Relaxed structures: AlB2As3

Hydrostatic pressure was applied to AlB2As3. The atoms and the lattice relaxed at each pressure.

AlB2As3 (I-4m2), at 2.5 GPa, relaxed in r2SCAN (VASP):
{"group": "I-4m2", "cell": {"a": 3.533, "c": 15.568}, "sites": [["Al", "2c", 0, 0.5, 0.25], ["As", "2a", 0, 0, 0], ["As", "4e", 0, 0, 0.3514], ["B", "4f", 0, 0.5, 0.5745]]}

AlB2As3 (I-4m2), at 2.5 GPa, relaxed in PBEsol (VASP):
{"group": "I-4m2", "cell": {"a": 3.522, "c": 15.571}, "sites": [["Al", "2c", 0, 0.5, 0.25], ["As", "2a", 0, 0, 0], ["As", "4e", 0, 0, 0.3523], ["B", "4f", 0, 0.5, 0.5742]]}

AlB2As3 (I-4m2), at 5 GPa, relaxed in r2SCAN (VASP):
{"group": "I-4m2", "cell": {"a": 3.508, "c": 15.48}, "sites": [["Al", "2c", 0, 0.5, 0.25], ["As", "2a", 0, 0, 0], ["As", "4e", 0, 0, 0.3516], ["B", "4f", 0, 0.5, 0.5744]]}

AlB2As3 (I-4m2), at 5 GPa, relaxed in PBEsol (VASP):
{"group": "I-4m2", "cell": {"a": 3.497, "c": 15.481}, "sites": [["Al", "2c", 0, 0.5, 0.25], ["As", "2a", 0, 0, 0], ["As", "4e", 0, 0, 0.3524], ["B", "4f", 0, 0.5, 0.5741]]}

AlB2As3 (I-4m2), at 7.5 GPa, relaxed in r2SCAN (VASP):
{"group": "I-4m2", "cell": {"a": 3.485, "c": 15.399}, "sites": [["Al", "2c", 0, 0.5, 0.25], ["As", "2a", 0, 0, 0], ["As", "4e", 0, 0, 0.3517], ["B", "4f", 0, 0.5, 0.5744]]}

AlB2As3 (I-4m2), at 7.5 GPa, relaxed in PBEsol (VASP):
{"group": "I-4m2", "cell": {"a": 3.474, "c": 15.399}, "sites": [["Al", "2c", 0, 0.5, 0.25], ["As", "2a", 0, 0, 0], ["As", "4e", 0, 0, 0.3525], ["B", "4f", 0, 0.5, 0.5741]]}

AlB2As3 (I-4m2), at 10 GPa, relaxed in r2SCAN (VASP):
{"group": "I-4m2", "cell": {"a": 3.464, "c": 15.325}, "sites": [["Al", "2c", 0, 0.5, 0.25], ["As", "2a", 0, 0, 0], ["As", "4e", 0, 0, 0.3518], ["B", "4f", 0, 0.5, 0.5744]]}

AlB2As3 (I-4m2), at 10 GPa, relaxed in PBEsol (VASP):
{"group": "I-4m2", "cell": {"a": 3.452, "c": 15.323}, "sites": [["Al", "2c", 0, 0.5, 0.25], ["As", "2a", 0, 0, 0], ["As", "4e", 0, 0, 0.3526], ["B", "4f", 0, 0.5, 0.5741]]}
